Relaxed structures: TiPt2S5Se

A uniaxial stress strained TiPt2S5Se along [100]. Positive strain is tensile. Indices refer to the conventional cell of the ordered crystal (Cm). The atoms and the rest of the lattice relaxed, so that the only stress is the imposed one.

TiPt2S5Se (Cm), relaxed in r2SCAN+D3(BJ) (VASP):
{"group": "Cm", "cell": {"a": 12.79, "b": 3.521, "c": 7.987, "beta": 104.29}, "sites": [["Pt", "2a", 0.1688, 0.5, 0.3359], ["Pt", "2a", 0.3395, 0, 0.6805], ["S", "2a", 0.0345, 0.5, 0.7951], ["S", "2a", 0.1552, 0, 0.5295], ["S", "2a", 0.1822, 0, 0.1425], ["S", "2a", 0.3017, 0.5, 0.8656], ["S", "2a", 0.357, 0.5, 0.4874], ["Se", "2a", 0.4716, 0, 0.1978], ["Ti", "2a", 0.4894, 0.5, 0.9657]]}

TiPt2S5Se (Cm), relaxed in rev-vdW-DF2 (VASP):
{"group": "Cm", "cell": {"a": 12.648, "b": 3.538, "c": 7.919, "beta": 103.22}, "sites": [["Pt", "2a", 0.1694, 0.5, 0.3352], ["Pt", "2a", 0.3409, 0, 0.6839], ["S", "2a", 0.038, 0.5, 0.7937], ["S", "2a", 0.1548, 0, 0.5315], ["S", "2a", 0.1816, 0, 0.1382], ["S", "2a", 0.2986, 0.5, 0.8712], ["S", "2a", 0.3601, 0.5, 0.4867], ["Se", "2a", 0.4697, 0, 0.199], ["Ti", "2a", 0.487, 0.5, 0.9606]]}

TiPt2S5Se (Cm), -0.75% uniaxial strain along [100], relaxed in r2SCAN+D3(BJ) (VASP):
{"group": "Cm", "cell": {"a": 12.692, "b": 3.522, "c": 7.999, "beta": 104.05}, "sites": [["Pt", "2a", 0.1689, 0.5, 0.3358], ["Pt", "2a", 0.3394, 0, 0.6805], ["S", "2a", 0.0354, 0.5, 0.7957], ["S", "2a", 0.1543, 0, 0.5287], ["S", "2a", 0.183, 0, 0.1431], ["S", "2a", 0.3009, 0.5, 0.8651], ["S", "2a", 0.3579, 0.5, 0.4881], ["Se", "2a", 0.4706, 0, 0.1971], ["Ti", "2a", 0.4896, 0.5, 0.9658]]}

TiPt2S5Se (Cm), -0.75% uniaxial strain along [100], relaxed in rev-vdW-DF2 (VASP):
{"group": "Cm", "cell": {"a": 12.554, "b": 3.539, "c": 7.926, "beta": 102.94}, "sites": [["Pt", "2a", 0.1694, 0.5, 0.3351], ["Pt", "2a", 0.3408, 0, 0.6839], ["S", "2a", 0.0389, 0.5, 0.7941], ["S", "2a", 0.1539, 0, 0.5309], ["S", "2a", 0.1824, 0, 0.1385], ["S", "2a", 0.2978, 0.5, 0.871], ["S", "2a", 0.3609, 0.5, 0.4872], ["Se", "2a", 0.4688, 0, 0.1985], ["Ti", "2a", 0.4871, 0.5, 0.9607]]}

TiPt2S5Se (Cm), +0.75% uniaxial strain along [100], relaxed in r2SCAN+D3(BJ) (VASP):
{"group": "Cm", "cell": {"a": 12.884, "b": 3.521, "c": 7.971, "beta": 104.48}, "sites": [["Pt", "2a", 0.1688, 0.5, 0.3359], ["Pt", "2a", 0.3396, 0, 0.6805], ["S", "2a", 0.0336, 0.5, 0.7943], ["S", "2a", 0.1561, 0, 0.5304], ["S", "2a", 0.1814, 0, 0.1419], ["S", "2a", 0.3026, 0.5, 0.8663], ["S", "2a", 0.3561, 0.5, 0.4866], ["Se", "2a", 0.4725, 0, 0.1986], ["Ti", "2a", 0.4893, 0.5, 0.9655]]}

TiPt2S5Se (Cm), +0.75% uniaxial strain along [100], relaxed in rev-vdW-DF2 (VASP):
{"group": "Cm", "cell": {"a": 12.743, "b": 3.537, "c": 7.909, "beta": 103.48}, "sites": [["Pt", "2a", 0.1693, 0.5, 0.3353], ["Pt", "2a", 0.341, 0, 0.6839], ["S", "2a", 0.0371, 0.5, 0.7931], ["S", "2a", 0.1556, 0, 0.5323], ["S", "2a", 0.1809, 0, 0.1377], ["S", "2a", 0.2994, 0.5, 0.8715], ["S", "2a", 0.3592, 0.5, 0.4861], ["Se", "2a", 0.4707, 0, 0.1995], ["Ti", "2a", 0.4868, 0.5, 0.9605]]}

TiPt2S5Se (Cm), +1.5% uniaxial strain along [100], relaxed in r2SCAN+D3(BJ) (VASP):
{"group": "Cm", "cell": {"a": 12.98, "b": 3.521, "c": 7.955, "beta": 104.66}, "sites": [["Pt", "2a", 0.1687, 0.5, 0.336], ["Pt", "2a", 0.3397, 0, 0.6805], ["S", "2a", 0.0326, 0.5, 0.7934], ["S", "2a", 0.157, 0, 0.5313], ["S", "2a", 0.1805, 0, 0.1413], ["S", "2a", 0.3035, 0.5, 0.8669], ["S", "2a", 0.3552, 0.5, 0.4857], ["Se", "2a", 0.4735, 0, 0.1994], ["Ti", "2a", 0.4892, 0.5, 0.9654]]}

TiPt2S5Se (Cm), +1.5% uniaxial strain along [100], relaxed in rev-vdW-DF2 (VASP):
{"group": "Cm", "cell": {"a": 12.838, "b": 3.536, "c": 7.898, "beta": 103.71}, "sites": [["Pt", "2a", 0.1693, 0.5, 0.3354], ["Pt", "2a", 0.3411, 0, 0.6839], ["S", "2a", 0.0362, 0.5, 0.7925], ["S", "2a", 0.1565, 0, 0.5331], ["S", "2a", 0.1801, 0, 0.1373], ["S", "2a", 0.3003, 0.5, 0.8719], ["S", "2a", 0.3583, 0.5, 0.4855], ["Se", "2a", 0.4717, 0, 0.2001], ["Ti", "2a", 0.4867, 0.5, 0.9603]]}

TiPt2S5Se (Cm), +1.5% uniaxial strain along [100], other dimensions held, relaxed in r2SCAN+D3(BJ) (VASP):
{"group": "Cm", "cell": {"a": 12.98, "b": 3.521, "c": 7.995, "beta": 104.48}, "sites": [["Pt", "2a", 0.1687, 0.5, 0.3363], ["Pt", "2a", 0.3396, 0, 0.68], ["S", "2a", 0.0324, 0.5, 0.7938], ["S", "2a", 0.1571, 0, 0.531], ["S", "2a", 0.1804, 0, 0.1422], ["S", "2a", 0.3038, 0.5, 0.8661], ["S", "2a", 0.355, 0.5, 0.486], ["Se", "2a", 0.4737, 0, 0.1989], ["Ti", "2a", 0.4894, 0.5, 0.9658]]}

TiPt2S5Se (Cm), +1.5% uniaxial strain along [100], other dimensions held, relaxed in rev-vdW-DF2 (VASP):
{"group": "Cm", "cell": {"a": 12.838, "b": 3.538, "c": 7.925, "beta": 103.41}, "sites": [["Pt", "2a", 0.1692, 0.5, 0.3356], ["Pt", "2a", 0.341, 0, 0.6834], ["S", "2a", 0.0359, 0.5, 0.7926], ["S", "2a", 0.1567, 0, 0.533], ["S", "2a", 0.1798, 0, 0.1378], ["S", "2a", 0.3005, 0.5, 0.8715], ["S", "2a", 0.3581, 0.5, 0.4855], ["Se", "2a", 0.472, 0, 0.2001], ["Ti", "2a", 0.4867, 0.5, 0.9606]]}
